Computed properties of In2CrO6 (P-31m)

This crystal was built from Sb2CrO6 (P-31m; itself made from MnSb2O6 by substitution) by replacing Sb by As, then replacing As by In.

Quantum ESPRESSO relaxed the cell in PBEsol, with GBRV 1.5 ultrasoft PBEsol pseudopotentials, cutoffs of 50 Ry for the orbitals and 400 Ry for the density, and Gaussian smearing of 0.1 eV. A copy was also relaxed with the machine-learned potential PET-OMat-S.

Computing times, on virtual CPUs of a shared server
Method | k-points | One run
PBEsol (Quantum ESPRESSO) | 8×8×8 | 1.8 min on 4 CPUs
rSCAN (VASP) | 8×8×8 | not given
PET-OMat-S | n/a | under 1 s on 1 CPU
One run is the wall time to compute the 9-atom cell from scratch, at fixed geometry with those k-points, plus any analysis of its bands, orbitals and charges, which differs between methods.

The properties listed below are for a state with no moment on Cr.

The crystal is trigonal (P-31m). Its primitive cell in POSCAR format:
In2CrO6
1.0
5.1938 0 0
-2.5969 4.498 0
0 0 4.273
O Cr In
6 1 2
Direct
0.2954 0 0.2368
0 0.2954 0.2368
0.7046 0.7046 0.2368
0 0.7046 0.7632
0.7046 0 0.7632
0.2954 0.2954 0.7632
0 0 0
0.3333 0.6667 0.5
0.6667 0.3333 0.5

Cr has 6 O at 1.84 Å; In has 6 O at 2.15 Å.

Property | PBEsol | PET-OMat-S
Band gap (eV) | 0.49 | n/a
Formation energy (eV/atom) | −1.403 | n/a
Volume per atom (Å³) | 11.09 | 11.90
Bulk modulus (GPa) | n/a | 128
Harmonic-mean electron mass (m_e) | 1.269 | n/a
Harmonic-mean hole mass (m_e) | 0.82 | n/a

In PBEsol the gap is indirect; the valence edge is mainly O p; the conduction edge is mainly Cr d.

At 0 K, PET-OMat-S finds no imaginary vibration in a supercell of 72 atoms.